Relaxed structures: MgHg2

Films of MgHg2 with (100) faces were cut to different thicknesses. Each has the bulk's composition, and bare surfaces. The in-plane lattice was held at the bulk's, and all atoms relaxed.

The (100) surface of MgHg2 (I4/mmm), 3.9 Å film, relaxed in PBE (Quantum ESPRESSO):
6
Lattice="8.9435 0 0 0 3.9087 0 0 0 14.9534" pbc="T T F"
Hg 1.591 1.954 6.311
Hg 7.353 1.954 6.311
Mg 4.472 1.954 6.959
Mg 0 0 7.994
Hg 2.881 0 8.642
Hg 6.063 0 8.642

The (100) surface of MgHg2 (I4/mmm), 5.9 Å film, relaxed in PBE (Quantum ESPRESSO):
9
Lattice="8.9435 0 0 0 3.9087 0 0 0 16.9069" pbc="T T F"
Hg 1.509 1.954 6.327
Hg 7.434 1.954 6.327
Mg 4.472 1.954 6.736
Mg 0 0 8.453
Hg 2.907 0 8.453
Hg 6.037 0 8.453
Mg 4.472 1.954 10.171
Hg 1.509 1.954 10.58
Hg 7.434 1.954 10.58

The (100) surface of MgHg2 (I4/mmm), 7.8 Å film, relaxed in PBE (Quantum ESPRESSO):
12
Lattice="8.9435 0 0 0 3.9087 0 0 0 18.8603" pbc="T T F"
Hg 1.527 1.954 6.23
Hg 7.417 1.954 6.23
Mg 4.472 1.954 6.737
Mg 0 0 8.253
Hg 2.972 0 8.479
Hg 5.972 0 8.479
Hg 1.5 1.954 10.381
Hg 7.443 1.954 10.381
Mg 4.472 1.954 10.607
Mg 0 0 12.124
Hg 2.945 0 12.63
Hg 5.998 0 12.63

The (100) surface of MgHg2 (I4/mmm), 9.8 Å film, relaxed in PBE (Quantum ESPRESSO):
15
Lattice="8.9435 0 0 0 3.9087 0 0 0 20.8138" pbc="T T F"
Hg 1.523 1.954 6.284
Hg 7.421 1.954 6.284
Mg 4.472 1.954 6.765
Mg 0 0 8.34
Hg 2.941 0 8.461
Hg 6.003 0 8.461
Hg 1.462 1.954 10.407
Mg 4.472 1.954 10.407
Hg 7.481 1.954 10.407
Hg 2.941 0 12.352
Hg 6.003 0 12.352
Mg 0 0 12.474
Mg 4.472 1.954 14.048
Hg 1.523 1.954 14.529
Hg 7.421 1.954 14.529
